Relaxed structures: Zr4MoN4

Biaxial strain was applied to Zr4MoN4 in the (001) plane. Positive strain is tensile. Indices refer to the conventional cell of the ordered crystal (I4/m). The atoms and the rest of the lattice relaxed, so that the only stress is the imposed one.

Zr4MoN4 (I4/m), relaxed in MS-PBEl (VASP):
{"group": "I4/m", "cell": {"a": 7.071, "c": 4.593}, "sites": [["Mo", "2a", 0, 0, 0], ["N", "8h", 0.0989, 0.6997, 0], ["Zr", "8h", 0.1024, 0.6992, 0.5]]}

Zr4MoN4 (I4/m), -1.5% biaxial strain in the (001) plane, relaxed in r2SCAN (VASP):
{"group": "I4/m", "cell": {"a": 6.965, "c": 4.616}, "sites": [["Mo", "2a", 0, 0, 0], ["N", "8h", 0.0984, 0.6994, 0], ["Zr", "8h", 0.1007, 0.7013, 0.5]]}

Zr4MoN4 (I4/m), -1.5% biaxial strain in the (001) plane, relaxed in PBEsol (VASP):
{"group": "I4/m", "cell": {"a": 6.91, "c": 4.581}, "sites": [["Mo", "2a", 0, 0, 0], ["N", "8h", 0.0975, 0.7024, 0], ["Zr", "8h", 0.1003, 0.7002, 0.5]]}

Zr4MoN4 (I4/m), -1.5% biaxial strain in the (001) plane, relaxed in MS-PBEl (VASP):
{"group": "I4/m", "cell": {"a": 6.965, "c": 4.618}, "sites": [["Mo", "2a", 0, 0, 0], ["N", "8h", 0.0982, 0.7001, 0], ["Zr", "8h", 0.101, 0.7005, 0.5]]}

Zr4MoN4 (I4/m), -0.75% biaxial strain in the (001) plane, relaxed in r2SCAN (VASP):
{"group": "I4/m", "cell": {"a": 7.018, "c": 4.603}, "sites": [["Mo", "2a", 0, 0, 0], ["N", "8h", 0.0987, 0.6992, 0], ["Zr", "8h", 0.1013, 0.7007, 0.5]]}

Zr4MoN4 (I4/m), -0.75% biaxial strain in the (001) plane, relaxed in PBEsol (VASP):
{"group": "I4/m", "cell": {"a": 6.962, "c": 4.569}, "sites": [["Mo", "2a", 0, 0, 0], ["N", "8h", 0.0979, 0.7024, 0], ["Zr", "8h", 0.101, 0.6995, 0.5]]}

Zr4MoN4 (I4/m), -0.75% biaxial strain in the (001) plane, relaxed in MS-PBEl (VASP):
{"group": "I4/m", "cell": {"a": 7.018, "c": 4.605}, "sites": [["Mo", "2a", 0, 0, 0], ["N", "8h", 0.0986, 0.6999, 0], ["Zr", "8h", 0.1017, 0.6999, 0.5]]}

Zr4MoN4 (I4/m), +0.75% biaxial strain in the (001) plane, relaxed in r2SCAN (VASP):
{"group": "I4/m", "cell": {"a": 7.124, "c": 4.578}, "sites": [["Mo", "2a", 0, 0, 0], ["N", "8h", 0.0994, 0.6986, 0], ["Zr", "8h", 0.1027, 0.6994, 0.5]]}

Zr4MoN4 (I4/m), +0.75% biaxial strain in the (001) plane, relaxed in PBEsol (VASP):
{"group": "I4/m", "cell": {"a": 7.067, "c": 4.546}, "sites": [["Mo", "2a", 0, 0, 0], ["N", "8h", 0.0984, 0.7023, 0], ["Zr", "8h", 0.1024, 0.6981, 0.5]]}

Zr4MoN4 (I4/m), +0.75% biaxial strain in the (001) plane, relaxed in MS-PBEl (VASP):
{"group": "I4/m", "cell": {"a": 7.124, "c": 4.581}, "sites": [["Mo", "2a", 0, 0, 0], ["N", "8h", 0.0992, 0.6995, 0], ["Zr", "8h", 0.1032, 0.6986, 0.5]]}

Zr4MoN4 (I4/m), +1.5% biaxial strain in the (001) plane, relaxed in r2SCAN (VASP):
{"group": "I4/m", "cell": {"a": 7.177, "c": 4.565}, "sites": [["Mo", "2a", 0, 0, 0], ["N", "8h", 0.0998, 0.6982, 0], ["Zr", "8h", 0.1036, 0.6988, 0.5]]}

Zr4MoN4 (I4/m), +1.5% biaxial strain in the (001) plane, relaxed in PBEsol (VASP):
{"group": "I4/m", "cell": {"a": 7.12, "c": 4.535}, "sites": [["Mo", "2a", 0, 0, 0], ["N", "8h", 0.0987, 0.7022, 0], ["Zr", "8h", 0.1033, 0.6973, 0.5]]}

Zr4MoN4 (I4/m), +1.5% biaxial strain in the (001) plane, relaxed in MS-PBEl (VASP):
{"group": "I4/m", "cell": {"a": 7.177, "c": 4.569}, "sites": [["Mo", "2a", 0, 0, 0], ["N", "8h", 0.0996, 0.6992, 0], ["Zr", "8h", 0.1042, 0.6979, 0.5]]}

Zr4MoN4 (I4/m), +1.5% biaxial strain in the (001) plane, other dimensions held, relaxed in r2SCAN (VASP):
{"group": "I4/m", "cell": {"a": 7.177, "c": 4.59}, "sites": [["Mo", "2a", 0, 0, 0], ["N", "8h", 0.1, 0.698, 0], ["Zr", "8h", 0.1039, 0.6985, 0.5]]}

Zr4MoN4 (I4/m), +1.5% biaxial strain in the (001) plane, other dimensions held, relaxed in PBEsol (VASP):
{"group": "I4/m", "cell": {"a": 7.12, "c": 4.558}, "sites": [["Mo", "2a", 0, 0, 0], ["N", "8h", 0.0988, 0.702, 0], ["Zr", "8h", 0.1035, 0.6971, 0.5]]}

Zr4MoN4 (I4/m), +1.5% biaxial strain in the (001) plane, other dimensions held, relaxed in MS-PBEl (VASP):
{"group": "I4/m", "cell": {"a": 7.177, "c": 4.593}, "sites": [["Mo", "2a", 0, 0, 0], ["N", "8h", 0.0997, 0.699, 0], ["Zr", "8h", 0.1045, 0.6976, 0.5]]}
